Relaxed structures: PdSi

Biaxial strain was applied to PdSi in the (010) plane. Positive strain is tensile. The atoms and the rest of the lattice relaxed, so that the only stress is the imposed one.

PdSi (Pnma), +0.8% biaxial strain in the (010) plane, relaxed in PBEsol (GPAW):
{"group": "Pnma", "cell": {"a": 5.596, "b": 3.415, "c": 6.133}, "sites": [["Pd", "4c", 0.0045, 0.25, 0.8098], ["Si", "4c", 0.1773, 0.25, 0.4275]]}

PdSi (Pnma), +1.6% biaxial strain in the (010) plane, relaxed in PBEsol (GPAW):
{"group": "Pnma", "cell": {"a": 5.64, "b": 3.367, "c": 6.181}, "sites": [["Pd", "4c", 0.0043, 0.25, 0.8092], ["Si", "4c", 0.1781, 0.25, 0.43]]}

PdSi (Pnma), +2.4% biaxial strain in the (010) plane, relaxed in PBEsol (GPAW):
{"group": "Pnma", "cell": {"a": 5.685, "b": 3.321, "c": 6.23}, "sites": [["Pd", "4c", 0.0043, 0.25, 0.8087], ["Si", "4c", 0.1788, 0.25, 0.4323]]}

PdSi (Pnma), +2.4% biaxial strain in the (010) plane, other dimensions held, relaxed in PBEsol (GPAW):
{"group": "Pnma", "cell": {"a": 5.685, "b": 3.456, "c": 6.23}, "sites": [["Pd", "4c", 0.0017, 0.25, 0.8078], ["Si", "4c", 0.1799, 0.25, 0.4276]]}
